Crystal record: YPd4Cu2Si (R-3m)

YPd4Cu2Si was derived from YPd4Cu2Ga (R-3m) by replacing Ga by Si.

Our DFT code relaxed the cell in r2SCAN, with our DFT code's soft PAW datasets, plane waves to 500 eV, Gaussian smearing of 0.1 eV. That geometry also served for the hybrid HSE06 (our DFT code). A copy was also relaxed with PBEsol (our DFT code) and the machine-learned potential PET-OMAD-S.

Computing times, on virtual CPUs of a shared AMD EPYC server
Method | k-points | One run
r2SCAN (our DFT code) | 9×9×9 | 62 s on 1 CPU
r2SCAN (GPAW) | 9×9×9 | not given
PBEsol (our DFT code) | 9×9×9 | 46 s on 1 CPU
r2SCAN (our DFT code, second run) | 9×9×9 | 61 s on 1 CPU
HSE06 (our DFT code) | 7×7×7 | 76 s on 8 CPUs
PET-OMAD-S | n/a | under 1 s on 1 CPU
PBEsol+DMFT (w2dynamics) | 10×10×10 | not given
One run is the wall time to compute the 8-atom cell from scratch, at fixed geometry with those k-points, plus any analysis of its bands, orbitals and charges, which differs between methods. DMFT's k-points and times are for primitive cells, which can have fewer atoms, and one run covers its bands and all the iterations of its loop.

A machine-learned potential finds that this structure, once disturbed, distorts and gains at least 17 meV per atom. HSE06 tends to make a metal's bands too wide and its moments too large, so a GGA is often nearer to measurement. The density of states is a broadened average over interpolated bands, and can be 20% or more from the value at the Fermi level itself.

Property | r2SCAN | HSE06 | PBEsol | PET-OMAD-S
Formation energy (eV/atom) | −0.534 | n/a | −0.547 | −0.561
Volume per atom (Å³) | 15.22 | n/a | 14.87 | 14.86
Bulk modulus (GPa) | n/a | n/a | n/a | 137
Density of states at E_F (states/eV per atom) | 0.44 | 0.37 | 0.47 | n/a

It has no band gap in r2SCAN. It has none in HSE06 either. Dynamical mean-field theory (PBEsol+DMFT in w2dynamics; U = 5.1 eV and J = 0.7 eV on Pd d) describes the paramagnet at 600 K. Such results depend on U and J. The paramagnet is a Fermi liquid. It has a mass enhancement of 1.0 and no large unscreened d moment.

At 0 K, PET-OMAD-S finds it unstable, with imaginary vibration in a supercell of 32 atoms (down to 46i cm⁻¹).

The crystal is trigonal (R-3m). Its primitive cell in POSCAR format:
YPd4Cu2Si
1.0
-4.3773 0 0
2.1887 -3.7909 0
2.1887 1.2636 7.3387
Cu Si Y Pd
2 1 1 4
Direct
0.5102 0.2551 0.7653
0.4898 0.7449 0.2347
0 0.5 0.5
0 0 0
0.2683 0.1342 0.4025
0.7317 0.8658 0.5975
0.789 0.3945 0.1836
0.211 0.6055 0.8164